Relaxed structures from a DFT study of interstitial F in Ta3N5 (Cmcm)

They can include metastable forms and reference structures, such as a clean host or a free molecule. Learned potentials proposed many of the starting structures, and made any amorphous part.

A periodic cell (FN100Ta60, charge +1), relaxed in r2SCAN:
161
Lattice="5.8084 -5.1308 10.2984 5.8084 -5.1308 -10.2984 13.553 5.1308 0" pbc="T T T"
Ta 15.484 -1.37 -9.661
N 13.554 -1.977 -9.541
N 5.791 -4.645 -9.05
Ta 9.673 -3.118 -7.718
Ta 13.543 -3.114 -7.714
N 11.605 -2.438 -7.731
N 15.481 -2.413 -7.701
N 5.805 -4.656 -6.364
N 9.682 -4.664 -6.373
N 13.532 -4.665 -6.381
N 15.494 0.475 -6.366
N 9.673 -1.989 -5.908
N 13.523 -2.025 -5.923
N 17.456 -2.026 -5.937
N 21.296 -1.998 -5.904
Ta 9.673 -6.51 -5.76
Ta 7.741 -1.379 -5.768
Ta 11.622 -1.394 -5.764
Ta 19.35 -1.386 -5.755
Ta 15.488 -1.369 -5.721
Ta 5.839 -3.782 -4.525
Ta 9.683 -3.771 -4.528
Ta 13.552 -3.756 -4.518
Ta 17.42 -3.762 -4.525
Ta 15.619 1.333 -4.491
F 13.519 1.823 -4.497
N 3.926 -3.151 -4.384
N 7.75 -3.161 -4.382
N 11.608 -3.171 -4.384
N 15.487 -3.154 -4.38
N 19.363 -3.173 -4.385
N 9.672 -5.627 -3.919
N 13.543 -5.624 -3.923
N 7.712 -0.493 -3.923
N 11.557 -0.5 -3.916
N 14.783 -0.482 -3.921
N 16.274 -0.528 -3.941
N 19.387 -0.499 -3.919
N 11.664 2.447 -2.673
N 15.415 2.447 -2.675
N 11.605 -7.862 -2.568
Ta 9.668 -7.155 -2.568
Ta 13.547 -7.145 -2.569
N 13.535 -2.762 -2.562
N 17.444 -2.773 -2.553
N 5.802 -2.678 -2.568
N 9.678 -2.72 -2.565
N 21.293 -2.725 -2.569
Ta 3.874 -2.002 -2.573
Ta 7.748 -2.02 -2.568
Ta 11.622 -2.037 -2.57
Ta 15.497 -1.973 -2.569
Ta 19.348 -2.034 -2.574
Ta 13.54 3.263 -2.458
N 9.671 -5.622 -1.218
N 13.54 -5.62 -1.216
N 17.415 -5.618 -1.216
N 21.307 -5.612 -1.218
N 3.848 -0.473 -1.231
N 7.763 -0.481 -1.233
N 11.645 -0.493 -1.228
N 15.487 -0.471 -1.22
N 19.342 -0.484 -1.231
N 3.838 -3.155 -0.793
N 7.732 -3.17 -0.762
N 15.487 -3.138 -0.775
N 9.701 1.968 -0.781
N 9.67 -8.287 -0.745
N 13.542 -8.289 -0.747
N 11.61 -3.165 -0.743
N 19.361 -3.158 -0.744
N 13.544 1.99 -0.738
Ta 11.608 -8.836 -0.56
Ta 5.793 -3.757 -0.634
Ta 9.673 -3.766 -0.62
Ta 13.549 -3.76 -0.632
Ta 17.423 -3.759 -0.628
Ta 21.29 -3.754 -0.602
Ta 11.627 1.345 -0.607
Ta 7.746 1.37 -0.619
Ta 15.47 1.369 -0.595
Ta 9.653 -6.493 0.63
Ta 13.552 -6.49 0.632
Ta 17.422 -6.501 0.627
Ta 3.859 -1.353 0.611
Ta 7.746 -1.364 0.611
Ta 11.616 -1.384 0.62
Ta 15.492 -1.379 0.617
Ta 19.352 -1.364 0.605
N 5.796 -1.96 0.736
Ta 13.54 3.753 0.692
N 11.601 -7.107 0.777
N 15.481 -7.101 0.765
N 9.675 -1.974 0.759
N 13.556 -1.977 0.771
N 17.423 -1.979 0.771
N 21.283 -1.972 0.776
N 11.607 3.16 0.774
N 15.484 3.167 0.764
N 17.42 -4.656 1.238
N 21.286 -4.651 1.238
N 5.784 -4.635 1.213
N 9.66 -4.647 1.232
N 13.56 -4.649 1.235
N 3.864 0.485 1.225
N 7.75 0.481 1.216
N 11.607 0.477 1.212
N 15.487 0.487 1.22
Ta 5.8 -3.08 2.534
Ta 11.603 -8.241 2.606
N 9.654 -7.558 2.6
N 13.541 -7.57 2.581
Ta 9.663 -3.109 2.575
Ta 13.542 -3.116 2.579
Ta 17.418 -3.139 2.587
Ta 21.287 -3.142 2.608
N 3.868 -2.411 2.568
N 7.733 -2.418 2.564
N 11.608 -2.443 2.577
N 15.496 -2.432 2.587
N 19.355 -2.423 2.58
Ta 11.597 2.019 2.585
Ta 15.496 2.022 2.575
N 13.559 2.701 2.562
N 9.636 -4.653 3.925
N 13.526 -4.655 3.927
N 17.409 -4.661 3.935
N 5.809 -4.625 3.882
N 11.6 0.468 3.914
N 15.508 0.474 3.913
N 11.606 -7.097 4.395
N 5.798 -2.02 4.408
N 9.664 -1.975 4.391
N 13.546 -1.971 4.396
Ta 19.347 -1.291 4.41
Ta 9.666 -6.502 4.534
N 17.439 -2.005 4.455
N 21.259 -2.036 4.489
Ta 7.733 -1.364 4.536
Ta 11.603 -1.365 4.531
Ta 15.479 -1.357 4.509
Ta 5.8 -3.762 5.794
Ta 9.654 -3.764 5.767
Ta 13.479 -3.784 5.765
Ta 17.234 -3.789 5.777
Ta 15.483 1.365 5.778
N 3.867 -3.179 5.921
N 7.727 -3.179 5.925
N 11.585 -3.166 5.92
N 15.426 -3.223 5.916
N 19.345 -0.56 6.298
N 9.677 -5.613 6.375
N 11.607 -0.491 6.371
N 15.471 -0.505 6.36
N 9.666 -2.694 7.732
N 13.551 -2.678 7.721
Ta 11.608 -2.007 7.732
Ta 15.479 -1.995 7.751
N 19.353 -0.452 9.11
N 11.616 -3.171 9.536
Ta 9.674 -3.749 9.681

A periodic cell (FN100Ta60, charge +3), relaxed in r2SCAN:
161
Lattice="5.8084 -5.1308 10.2984 5.8084 -5.1308 -10.2984 13.553 5.1308 0" pbc="T T T"
Ta 15.491 -1.371 -9.734
N 13.563 -1.972 -9.545
N 5.791 -4.643 -9.056
Ta 13.483 -3.153 -7.745
Ta 9.657 -3.124 -7.721
N 11.603 -2.451 -7.729
N 15.488 -2.451 -7.746
N 9.685 -4.655 -6.371
N 5.835 -4.644 -6.363
N 13.527 -4.64 -6.372
N 15.47 0.445 -6.313
Ta 15.486 -1.492 -6.028
N 9.673 -1.976 -5.915
N 13.535 -1.956 -5.927
N 17.445 -1.954 -5.937
N 21.301 -1.986 -5.908
Ta 9.682 -6.501 -5.759
Ta 7.743 -1.362 -5.771
Ta 11.601 -1.376 -5.762
Ta 19.373 -1.365 -5.752
Ta 15.64 1.478 -4.576
Ta 5.858 -3.771 -4.523
Ta 9.691 -3.765 -4.529
Ta 13.56 -3.736 -4.508
Ta 17.414 -3.736 -4.512
F 13.508 1.841 -4.502
N 7.76 -3.152 -4.386
N 11.623 -3.157 -4.395
N 19.352 -3.158 -4.394
N 3.94 -3.128 -4.406
N 15.486 -3.002 -4.427
N 9.683 -5.617 -3.918
N 13.579 -5.596 -3.92
N 7.707 -0.481 -3.928
N 11.57 -0.49 -3.916
N 19.379 -0.489 -3.915
N 16.179 -0.423 -3.742
N 14.923 -0.323 -3.671
N 11.666 2.454 -2.675
N 15.423 2.465 -2.687
N 11.607 -7.85 -2.573
Ta 9.674 -7.145 -2.571
Ta 13.55 -7.133 -2.569
N 13.537 -2.782 -2.553
N 5.803 -2.668 -2.578
N 9.684 -2.707 -2.573
N 21.289 -2.716 -2.571
Ta 3.881 -1.979 -2.57
Ta 7.75 -2.006 -2.575
Ta 11.616 -2.033 -2.569
Ta 19.352 -2.033 -2.569
N 17.443 -2.8 -2.545
Ta 15.491 -2.065 -2.473
Ta 13.546 3.272 -2.469
N 9.667 -5.616 -1.216
N 13.53 -5.617 -1.212
N 17.431 -5.614 -1.215
N 21.31 -5.598 -1.238
N 3.849 -0.465 -1.235
N 7.769 -0.47 -1.239
N 11.649 -0.489 -1.233
N 15.502 -0.497 -1.205
N 19.334 -0.484 -1.229
N 9.673 -8.277 -0.751
N 13.543 -8.28 -0.752
N 3.837 -3.155 -0.804
N 7.73 -3.158 -0.77
N 9.704 1.976 -0.796
N 13.552 1.987 -0.757
N 11.603 -3.157 -0.739
N 15.488 -3.172 -0.74
N 19.369 -3.152 -0.739
Ta 11.611 -8.827 -0.568
Ta 5.791 -3.754 -0.639
Ta 9.665 -3.761 -0.62
Ta 13.526 -3.772 -0.607
Ta 17.448 -3.768 -0.606
Ta 21.299 -3.737 -0.611
Ta 7.742 1.38 -0.639
Ta 11.635 1.353 -0.63
Ta 15.475 1.367 -0.592
Ta 9.66 -6.482 0.63
Ta 13.552 -6.493 0.637
Ta 17.426 -6.502 0.619
Ta 7.741 -1.367 0.598
Ta 11.616 -1.385 0.616
Ta 19.351 -1.355 0.61
Ta 3.857 -1.35 0.607
N 5.792 -1.959 0.726
Ta 15.491 -1.382 0.659
Ta 13.546 3.765 0.671
N 11.6 -7.103 0.775
N 15.486 -7.098 0.765
N 9.673 -1.96 0.752
N 13.555 -1.974 0.773
N 17.427 -1.976 0.778
N 21.286 -1.979 0.781
N 11.613 3.165 0.765
N 15.482 3.159 0.756
N 13.542 -4.651 1.246
N 17.441 -4.662 1.247
N 21.3 -4.664 1.232
N 5.796 -4.628 1.21
N 9.655 -4.636 1.229
N 3.856 0.486 1.22
N 7.72 0.485 1.207
N 11.633 0.483 1.204
N 15.492 0.489 1.221
Ta 5.803 -3.069 2.531
Ta 11.604 -8.241 2.597
N 9.652 -7.567 2.599
N 13.541 -7.566 2.578
Ta 21.287 -3.158 2.564
Ta 9.66 -3.089 2.569
Ta 13.532 -3.108 2.585
Ta 17.421 -3.138 2.588
N 3.871 -2.401 2.565
N 7.731 -2.396 2.561
N 11.604 -2.419 2.576
N 15.493 -2.431 2.59
N 19.364 -2.435 2.584
Ta 11.672 1.982 2.554
Ta 15.514 2.025 2.577
N 13.567 2.697 2.563
N 17.384 -4.651 3.937
N 5.789 -4.61 3.876
N 9.645 -4.63 3.915
N 13.523 -4.641 3.928
N 11.619 0.498 3.923
N 15.509 0.485 3.913
N 11.613 -7.082 4.384
N 5.802 -2.009 4.407
N 9.663 -1.956 4.386
N 13.541 -1.955 4.395
N 17.437 -1.992 4.447
Ta 19.328 -1.272 4.401
Ta 9.695 -6.47 4.514
N 21.264 -2.026 4.47
Ta 7.736 -1.353 4.537
Ta 11.599 -1.349 4.53
Ta 15.474 -1.347 4.505
Ta 13.474 -3.77 5.765
Ta 17.233 -3.778 5.777
Ta 5.801 -3.748 5.792
Ta 9.653 -3.745 5.767
Ta 15.482 1.374 5.775
N 3.866 -3.169 5.92
N 7.727 -3.154 5.918
N 15.424 -3.209 5.911
N 11.584 -3.137 5.912
N 19.36 -0.551 6.287
N 9.681 -5.598 6.361
N 11.564 -0.46 6.374
N 15.467 -0.494 6.355
N 9.665 -2.686 7.729
N 13.548 -2.667 7.717
Ta 11.603 -1.994 7.727
Ta 15.478 -1.991 7.727
N 19.356 -0.445 9.102
N 11.616 -3.163 9.528
Ta 9.673 -3.74 9.679

A periodic cell (FN100Ta60, charge +2, atomic moments summing to 0.7 μB), relaxed in r2SCAN:
161
Lattice="5.8084 -5.1308 10.2984 5.8084 -5.1308 -10.2984 13.553 5.1308 0" pbc="T T T"
Ta 15.488 -1.366 -9.692
N 13.562 -1.976 -9.54
N 5.79 -4.644 -9.054
Ta 9.669 -3.12 -7.72
Ta 13.524 -3.128 -7.723
N 11.61 -2.444 -7.729
N 15.485 -2.404 -7.696
N 5.819 -4.651 -6.365
N 9.685 -4.659 -6.373
N 13.536 -4.653 -6.375
N 15.48 0.465 -6.352
N 9.674 -1.981 -5.913
N 13.534 -1.992 -5.921
N 17.448 -1.994 -5.934
N 21.299 -1.991 -5.908
Ta 9.678 -6.506 -5.762
Ta 7.742 -1.371 -5.77
Ta 11.611 -1.385 -5.765
Ta 15.488 -1.422 -5.849
Ta 19.364 -1.376 -5.757
Ta 5.85 -3.778 -4.524
Ta 9.688 -3.768 -4.529
Ta 13.554 -3.752 -4.51
Ta 17.42 -3.755 -4.517
Ta 15.631 1.397 -4.544
F 13.515 1.831 -4.501
N 7.756 -3.157 -4.384
N 11.616 -3.164 -4.392
N 19.358 -3.165 -4.393
N 3.932 -3.144 -4.396
N 15.487 -3.093 -4.399
N 9.679 -5.622 -3.92
N 13.558 -5.614 -3.921
N 7.71 -0.488 -3.925
N 11.56 -0.496 -3.916
N 16.217 -0.488 -3.857
N 19.387 -0.495 -3.92
N 14.851 -0.422 -3.824
N 11.665 2.449 -2.675
N 15.419 2.454 -2.686
N 11.607 -7.857 -2.572
Ta 9.672 -7.15 -2.571
Ta 13.55 -7.142 -2.568
N 13.535 -2.776 -2.556
N 5.802 -2.675 -2.575
N 9.682 -2.713 -2.57
N 21.291 -2.72 -2.572
Ta 3.875 -1.993 -2.573
Ta 7.749 -2.013 -2.571
Ta 11.62 -2.035 -2.569
Ta 19.35 -2.034 -2.573
N 17.446 -2.79 -2.55
Ta 15.495 -2.027 -2.526
Ta 13.543 3.266 -2.464
N 9.67 -5.618 -1.219
N 13.536 -5.62 -1.214
N 17.425 -5.618 -1.215
N 21.308 -5.605 -1.226
N 3.848 -0.47 -1.235
N 7.766 -0.475 -1.234
N 11.648 -0.491 -1.229
N 15.491 -0.484 -1.22
N 19.338 -0.483 -1.232
N 3.837 -3.155 -0.799
N 7.731 -3.163 -0.766
N 15.488 -3.154 -0.761
N 9.703 1.974 -0.788
N 9.672 -8.282 -0.749
N 13.544 -8.287 -0.749
N 11.607 -3.161 -0.74
N 19.366 -3.155 -0.742
N 13.547 1.989 -0.747
Ta 11.61 -8.833 -0.565
Ta 5.792 -3.754 -0.638
Ta 9.67 -3.762 -0.621
Ta 13.538 -3.766 -0.62
Ta 17.436 -3.765 -0.618
Ta 21.295 -3.745 -0.609
Ta 11.63 1.349 -0.615
Ta 7.747 1.375 -0.627
Ta 15.472 1.365 -0.601
Ta 9.659 -6.486 0.629
Ta 13.554 -6.492 0.634
Ta 17.427 -6.503 0.625
Ta 3.858 -1.352 0.607
Ta 7.744 -1.363 0.606
Ta 11.616 -1.383 0.62
Ta 15.491 -1.379 0.631
Ta 19.35 -1.358 0.605
N 5.795 -1.958 0.731
Ta 13.542 3.758 0.682
N 11.602 -7.105 0.775
N 15.486 -7.099 0.765
N 9.674 -1.967 0.756
N 13.555 -1.975 0.771
N 17.425 -1.978 0.772
N 21.285 -1.972 0.777
N 11.608 3.161 0.772
N 15.482 3.164 0.759
N 13.553 -4.651 1.24
N 17.431 -4.659 1.242
N 21.294 -4.653 1.233
N 5.789 -4.631 1.21
N 9.659 -4.641 1.23
N 3.862 0.485 1.222
N 7.744 0.486 1.216
N 11.613 0.482 1.212
N 15.489 0.488 1.216
Ta 5.801 -3.075 2.531
Ta 11.605 -8.24 2.6
N 9.655 -7.56 2.597
N 13.543 -7.569 2.579
Ta 9.662 -3.1 2.572
Ta 13.539 -3.112 2.581
Ta 17.419 -3.137 2.585
Ta 21.287 -3.142 2.58
N 3.869 -2.407 2.566
N 7.732 -2.408 2.563
N 11.607 -2.431 2.577
N 15.495 -2.431 2.587
N 19.359 -2.427 2.58
Ta 11.624 2.006 2.576
Ta 15.502 2.024 2.572
N 13.559 2.699 2.562
N 17.4 -4.656 3.935
N 5.801 -4.619 3.878
N 9.641 -4.643 3.92
N 13.525 -4.648 3.927
N 11.603 0.481 3.919
N 15.509 0.479 3.911
N 11.61 -7.091 4.39
N 5.801 -2.015 4.407
N 9.664 -1.968 4.389
N 13.544 -1.964 4.394
N 17.439 -2 4.449
Ta 19.34 -1.282 4.405
Ta 9.679 -6.487 4.523
N 21.262 -2.032 4.479
Ta 7.735 -1.361 4.535
Ta 11.602 -1.359 4.529
Ta 15.478 -1.353 4.505
Ta 5.801 -3.756 5.792
Ta 9.655 -3.756 5.767
Ta 13.478 -3.778 5.765
Ta 17.234 -3.785 5.778
Ta 15.483 1.369 5.774
N 3.867 -3.174 5.919
N 7.728 -3.168 5.921
N 11.586 -3.153 5.916
N 15.426 -3.216 5.913
N 19.352 -0.556 6.292
N 9.679 -5.608 6.367
N 11.591 -0.48 6.373
N 15.47 -0.499 6.357
N 9.667 -2.692 7.731
N 13.551 -2.674 7.719
Ta 11.607 -2.004 7.731
Ta 15.479 -1.992 7.74
N 19.354 -0.449 9.106
N 11.619 -3.169 9.534
Ta 9.675 -3.746 9.68

A periodic cell (FN50Ta30, charge +3), relaxed in r2SCAN:
81
Lattice="0 -10.2616 0 0 0 10.2984 -9.6807 -5.1308 0" pbc="T T T"
Ta -7.778 -11.668 0.695
Ta -3.844 -11.664 0.691
Ta -5.808 -6.539 0.666
Ta -1.939 -6.526 0.676
Ta 0 -1.393 0.675
N -5.812 -12.279 0.8
N -7.736 -7.13 0.829
N -3.888 -7.136 0.824
N -0.009 -7.134 0.806
N -1.935 -2.003 0.811
N -9.648 -14.938 1.281
N -7.773 -9.813 1.279
N -3.859 -9.815 1.28
N -5.812 -4.671 1.266
N -1.975 -4.677 1.281
Ta -5.814 -3.104 2.546
Ta -9.675 -13.415 2.628
N -7.753 -12.633 2.612
Ta -7.83 -8.298 2.623
Ta -3.808 -8.303 2.63
N -5.81 -7.573 2.646
N -1.919 -7.615 2.62
Ta -1.966 -3.153 2.628
N -0.027 -2.493 2.621
N -3.879 -2.389 2.618
N -6.455 -4.773 3.841
N -5.179 -4.769 3.839
N -7.721 -9.821 3.971
N -3.886 -9.825 3.971
N -0.016 -9.815 3.979
N -1.934 -4.683 3.981
N -7.787 -7.187 4.437
N -3.833 -7.198 4.442
Ta -5.813 -6.717 4.428
N -1.945 -2.005 4.446
N -5.82 -12.364 4.523
N -0.003 -7.148 4.452
Ta -3.841 -11.652 4.572
Ta -7.782 -11.647 4.564
Ta -1.926 -6.528 4.591
Ta -0.017 -1.402 4.591
Ta -7.763 -8.903 5.826
Ta -3.869 -8.898 5.828
Ta -0.037 -8.939 5.814
Ta -1.918 -3.811 5.824
N -5.812 -8.16 5.946
N -7.775 -13.523 5.995
N -9.672 -8.328 5.977
N -1.954 -8.329 5.989
Ta -5.818 -3.476 6.005
N -3.848 -3.249 5.982
F -5.788 -5.519 6.33
N -7.76 -10.775 6.409
N -3.885 -10.774 6.411
N -1.922 -5.656 6.428
N -0.012 -0.524 6.426
N -5.81 -12.886 7.761
Ta -7.834 -12.24 7.804
Ta -3.776 -12.241 7.802
N -7.743 -7.863 7.786
N -3.88 -7.875 7.795
N -0.02 -7.84 7.787
Ta -9.667 -7.165 7.784
Ta -1.939 -7.169 7.788
N -1.919 -2.708 7.779
Ta -5.807 -7.269 7.949
N -7.803 -10.757 9.127
N -3.81 -10.761 9.13
N -9.666 -5.646 9.136
N -5.811 -5.644 9.072
N -1.962 -5.646 9.135
N -7.733 -13.444 9.572
N -5.813 -8.339 9.593
N -1.925 -8.326 9.604
N -3.889 -3.185 9.57
N -0.017 -3.194 9.601
Ta -9.673 -14.058 9.737
Ta -3.817 -8.929 9.75
Ta -5.814 -3.763 9.737
Ta -1.954 -3.799 9.741
Ta -7.812 -8.93 9.756

A periodic cell (FN50Ta30, charge +3), relaxed in HSE06:
81
Lattice="0 -10.2616 0 0 0 10.2984 -9.6807 -5.1308 0" pbc="T T T"
Ta -3.891 -11.587 0.597
Ta -5.79 -6.472 0.586
Ta -1.923 -6.455 0.593
Ta -0.033 -1.328 0.587
Ta -7.76 -11.603 0.656
N -7.754 -7.074 0.729
N -3.865 -7.08 0.746
N -1.968 -1.942 0.741
N -5.821 -12.221 0.768
N 0 -7.066 0.766
N -3.84 -9.75 1.204
N -7.798 -9.736 1.208
N 0.001 -9.739 1.193
N -5.821 -4.618 1.209
N -1.976 -4.607 1.191
Ta -7.845 -8.203 2.516
Ta -3.806 -8.243 2.536
N -5.818 -7.523 2.535
Ta -1.982 -3.081 2.546
N -0.035 -2.396 2.541
N -7.743 -12.646 2.564
Ta -0.007 -8.233 2.576
N -1.921 -7.547 2.563
Ta -5.824 -3.12 2.559
N -3.912 -2.407 2.584
N -7.751 -9.705 3.88
N -3.904 -9.731 3.914
N -0.035 -9.742 3.917
N -1.908 -4.604 3.905
N -5.827 -4.657 3.976
Ta -5.808 -6.588 4.245
N -3.865 -7.058 4.343
N -5.847 -12.257 4.45
N -9.667 -12.219 4.417
Ta -7.772 -11.482 4.411
N -7.772 -7.095 4.363
N -1.946 -1.933 4.36
Ta -3.856 -11.572 4.503
Ta -1.935 -6.432 4.5
Ta -0.016 -1.325 4.519
Ta -5.664 -3.614 5.705
F -7.787 -13.505 5.789
Ta -0.198 -8.854 5.759
Ta -7.751 -8.806 5.794
Ta -3.948 -8.837 5.761
Ta -1.9 -3.723 5.751
N -2.001 -8.29 5.888
N -9.671 -8.24 5.898
N -5.83 -8.084 5.866
N -3.813 -3.085 5.881
N -7.742 -10.751 6.277
N -3.934 -10.687 6.342
N -1.943 -5.587 6.332
N -0.06 -0.444 6.349
N -5.125 -5.498 6.553
N -6.369 -5.396 6.631
N -9.634 -12.889 7.6
N -5.872 -12.882 7.605
Ta -3.865 -12.198 7.713
N -7.762 -7.864 7.723
N -3.847 -7.86 7.732
Ta -1.932 -7.084 7.73
N -1.943 -2.629 7.701
Ta -0.013 -1.966 7.71
Ta -7.744 -12.08 7.818
Ta -5.8 -7.135 7.806
N -7.733 -10.682 9.092
N -3.882 -10.703 9.068
N -9.662 -5.57 9.061
N -5.791 -5.575 9.084
N -1.934 -5.571 9.058
N -7.746 -13.348 9.531
N -5.804 -8.246 9.524
N -1.899 -8.238 9.506
N -3.909 -3.11 9.482
N -0.027 -3.109 9.525
Ta -3.836 -8.844 9.648
Ta -9.662 -13.989 9.68
Ta -7.785 -8.799 9.692
Ta -5.826 -3.701 9.697
Ta -1.967 -3.708 9.665

A periodic cell (FN50Ta30, charge +2, net moment 1 μB), relaxed in HSE06:
81
Lattice="0 -10.2616 0 0 0 10.2984 -9.6807 -5.1308 0" pbc="T T T"
Ta -3.895 -11.571 0.599
Ta -5.792 -6.459 0.598
Ta -1.925 -6.456 0.603
Ta -0.029 -1.33 0.598
Ta -7.753 -11.585 0.658
N -7.75 -7.064 0.731
N -3.869 -7.075 0.747
N -1.968 -1.934 0.744
N -5.822 -12.199 0.767
N 0 -7.056 0.769
N -7.764 -9.722 1.212
N -3.867 -9.738 1.206
N -0.009 -9.735 1.196
N -5.822 -4.602 1.2
N -1.968 -4.603 1.194
Ta -7.79 -8.175 2.539
Ta -1.971 -3.07 2.549
N -0.023 -2.381 2.543
N -7.75 -12.638 2.563
Ta -3.867 -8.213 2.556
Ta -0.02 -8.224 2.576
N -5.819 -7.467 2.578
N -1.933 -7.538 2.561
Ta -5.824 -3.102 2.568
N -3.906 -2.399 2.581
N -7.734 -9.709 3.879
N -3.931 -9.746 3.911
N -0.018 -9.745 3.915
N -5.821 -4.628 3.93
N -1.915 -4.608 3.904
N -3.86 -7.09 4.348
N -9.666 -12.226 4.422
Ta -7.76 -11.489 4.405
N -7.77 -7.12 4.373
Ta -5.806 -6.506 4.433
N -1.945 -1.938 4.362
N -5.85 -12.26 4.459
Ta -3.871 -11.587 4.506
Ta -1.942 -6.441 4.495
Ta -0.01 -1.332 4.518
Ta -5.668 -3.692 5.736
Ta -1.907 -3.729 5.75
F -7.779 -13.517 5.785
Ta -3.94 -8.855 5.756
Ta -0.195 -8.859 5.76
Ta -7.756 -8.82 5.797
N -1.996 -8.296 5.89
N -9.677 -8.242 5.901
N -5.829 -8.173 5.899
N -3.817 -3.102 5.89
N -7.76 -10.766 6.279
N -3.911 -10.703 6.344
N -1.931 -5.592 6.332
N -5.083 -5.571 6.415
N -0.065 -0.447 6.351
N -6.444 -5.503 6.455
N -9.63 -12.896 7.6
N -5.879 -12.89 7.598
Ta -3.862 -12.213 7.711
N -7.763 -7.854 7.722
N -3.843 -7.847 7.729
Ta -1.937 -7.083 7.732
N -1.939 -2.634 7.706
Ta -0.002 -1.963 7.713
Ta -7.744 -12.082 7.825
Ta -5.795 -7.086 7.758
N -7.733 -10.671 9.091
N -3.884 -10.699 9.063
N -9.657 -5.565 9.063
N -5.802 -5.556 9.072
N -1.934 -5.566 9.061
N -7.749 -13.344 9.536
N -5.802 -8.223 9.509
N -1.901 -8.235 9.51
N -3.908 -3.109 9.484
N -0.022 -3.105 9.533
Ta -3.851 -8.836 9.647
Ta -9.665 -13.986 9.682
Ta -7.766 -8.785 9.693
Ta -5.827 -3.703 9.687
Ta -1.963 -3.704 9.667

A periodic cell (FN50Ta30, charge +1), relaxed in HSE06:
81
Lattice="0 -10.2616 0 0 0 10.2984 -9.6807 -5.1308 0" pbc="T T T"
Ta -3.896 -11.56 0.599
Ta -5.79 -6.453 0.61
Ta -1.921 -6.453 0.606
Ta -0.026 -1.33 0.601
Ta -7.745 -11.578 0.66
N -7.75 -7.058 0.729
N -3.865 -7.066 0.746
N -1.967 -1.932 0.744
N -9.676 -12.182 0.767
N -5.819 -12.189 0.77
N -7.748 -9.717 1.203
N -3.876 -9.732 1.199
N -0.009 -9.733 1.197
N -5.821 -4.595 1.208
N -1.958 -4.6 1.197
Ta -7.759 -8.162 2.547
N -0.019 -2.374 2.539
N -7.75 -12.631 2.566
Ta -3.891 -8.199 2.559
Ta -0.023 -8.221 2.577
N -5.816 -7.473 2.568
N -1.927 -7.533 2.555
Ta -5.816 -3.096 2.596
Ta -1.962 -3.065 2.557
N -3.898 -2.393 2.586
N -3.942 -9.757 3.909
N -7.734 -9.72 3.871
N -0.015 -9.749 3.913
N -5.808 -4.614 3.914
N -1.928 -4.612 3.905
N -3.848 -7.117 4.342
N -9.667 -12.236 4.424
Ta -7.753 -11.495 4.411
N -7.784 -7.149 4.371
N -1.945 -1.946 4.366
N -5.851 -12.261 4.468
Ta -3.88 -11.598 4.516
Ta -1.955 -6.451 4.496
Ta -0.002 -1.343 4.519
Ta -5.81 -6.449 4.561
Ta -3.94 -8.859 5.742
F -7.775 -13.532 5.783
Ta -0.194 -8.86 5.758
Ta -7.756 -8.827 5.788
Ta -5.679 -3.753 5.788
Ta -1.918 -3.728 5.751
N -1.991 -8.306 5.9
N -5.83 -8.231 5.917
N -3.822 -3.104 5.902
N -0.003 -3.115 5.908
N -7.772 -10.775 6.284
N -3.89 -10.706 6.349
N -6.51 -5.563 6.348
N -5.027 -5.611 6.323
N -1.926 -5.593 6.329
N -0.063 -0.447 6.349
N -9.626 -12.9 7.601
N -5.882 -12.893 7.603
Ta -3.861 -12.212 7.707
N -7.768 -7.835 7.715
N -3.843 -7.821 7.73
Ta -1.944 -7.08 7.728
Ta -5.793 -7.024 7.716
N -1.943 -2.636 7.713
Ta -0.002 -1.961 7.71
Ta -7.746 -12.079 7.823
N -7.733 -10.667 9.088
N -3.89 -10.692 9.063
N -9.662 -5.561 9.064
N -1.931 -5.563 9.061
N -5.808 -5.539 9.076
N -7.751 -13.339 9.539
N -5.805 -8.204 9.498
N -1.903 -8.23 9.509
N -3.909 -3.106 9.486
N -0.02 -3.102 9.532
Ta -3.868 -8.823 9.639
Ta -9.668 -13.984 9.684
Ta -7.753 -8.774 9.685
Ta -5.829 -3.702 9.701
Ta -1.963 -3.7 9.669
